Relaxed structures: InCuO

In InCuO, every Cu atom was replaced by Li, Na, Ag or Au. Each began in the structure of InCuO, and the atoms and the lattice relaxed within its symmetry.

InCuO (P4222), unstable to distortion according to a learned potential, relaxed in PBE (VASP):
{"group": "P4_222", "cell": {"a": 7.078, "c": 4.457}, "sites": [["Cu", "4l", 0, 0.1949, 0], ["In", "4k", 0.2315, 0.5, 0.5], ["O", "4o", 0.2072, 0.2072, 0.75]]}

InNaO (P4222), unstable to distortion according to a learned potential, relaxed in PBE (VASP):
{"group": "P4_222", "cell": {"a": 7.355, "c": 4.938}, "sites": [["In", "4k", 0.2899, 0.5, 0.5], ["Na", "4l", 0, 0.2687, 0], ["O", "4o", 0.2477, 0.2477, 0.75]]}

InAgO (P4222), unstable to distortion according to a learned potential, relaxed in PBE (VASP):
{"group": "P4_222", "cell": {"a": 7.197, "c": 4.942}, "sites": [["Ag", "4l", 0, 0.2213, 0], ["In", "4k", 0.2703, 0.5, 0.5], ["O", "4o", 0.2325, 0.2325, 0.75]]}

InAuO (P4222), unstable to distortion according to a learned potential, relaxed in PBE (VASP):
{"group": "P4_222", "cell": {"a": 7.516, "c": 4.605}, "sites": [["Au", "4l", 0, 0.2227, 0], ["In", "4k", 0.2086, 0.5, 0.5], ["O", "4o", 0.2246, 0.2246, 0.75]]}
